Relaxed structures: PtS2

The amount of Al in a sheet of PtS2 was varied, by putting it in place of one Pt atom in cells of 36, 21 and 12 atoms. In each cell the atoms and the in-plane lattice relaxed.

Al substituting for Pt in a sheet of PtS2, 8.33% Al, spin-polarized, relaxed in PBEsol (VASP):
36
Lattice="0 12.1767 0 -10.5453 -6.0883 0 0 0 15.41" pbc="T T F"
S -1.775 -1.025 6.418
S 0 2.05 6.418
S -8.77 5.063 6.418
S -7.04 -4.065 6.484
S -8.79 -1.026 6.487
S -5.262 -1.011 6.487
S -7.039 2.037 6.487
S -3.505 2.024 6.484
S -5.284 5.078 6.487
S -1.756 5.062 6.487
S -3.506 8.125 6.487
S 0 8.129 6.484
Pt -8.806 -3.075 7.705
Pt -5.273 -3.044 7.705
Pt -7.03 0 7.705
Pt -3.48 0 7.705
Al 0 0 7.705
Pt -5.273 3.044 7.705
Pt -1.74 3.013 7.705
Pt -8.806 3.075 7.705
Pt -7.066 6.088 7.705
Pt -3.515 6.088 7.705
Pt 0 6.088 7.705
Pt -1.74 9.163 7.705
S -7.039 -2.037 8.923
S -3.505 -2.024 8.926
S -8.79 1.026 8.923
S -5.262 1.011 8.923
S 0 4.048 8.926
S -7.04 4.065 8.926
S -3.506 4.051 8.923
S -5.284 7.099 8.923
S -1.756 7.115 8.923
S -8.77 -5.063 8.992
S -1.775 1.025 8.992
S 0 10.127 8.992

Al substituting for Pt in a sheet of PtS2, 14.3% Al, spin-polarized, relaxed in PBEsol (VASP):
21
Lattice="-8.7868 3.0438 0 1.7574 -9.1315 0 0 0 15.41" pbc="T T F"
S -7.037 -4.032 6.444
S -1.776 -1.034 6.444
S -7.003 2.023 6.444
S -1.76 -7.102 6.485
S -3.513 -4.056 6.485
S 0.001 -4.061 6.485
S -5.272 -1.015 6.489
Pt -3.531 -6.082 7.71
Pt 0.003 -6.104 7.71
Pt -5.285 -3.055 7.7
Pt -1.745 -3.033 7.71
Pt -7.033 0.017 7.7
Pt -3.499 -0.006 7.7
Al 0 0 7.705
S -1.757 -5.073 8.921
S -7.03 -2.027 8.925
S -3.517 -2.031 8.925
S -5.269 1.014 8.925
S -0.026 -8.11 8.966
S -5.253 -5.054 8.966
S 0.007 -2.055 8.966

Al substituting for Pt in a sheet of PtS2, 25% Al, spin-polarized, relaxed in PBEsol (VASP):
12
Lattice="6.998 0 0 -3.499 6.0605 0 0 0 15.41" pbc="T T F"
S 0 2.057 6.443
S -1.718 5.032 6.443
S 1.718 5.032 6.443
S 3.499 2.02 6.467
Al 0 0 7.705
Pt 3.499 0 7.705
Pt -1.75 3.03 7.705
Pt 1.75 3.03 7.705
S 0 4.04 8.943
S 1.781 1.029 8.967
S 5.217 1.029 8.967
S 3.499 4.003 8.967
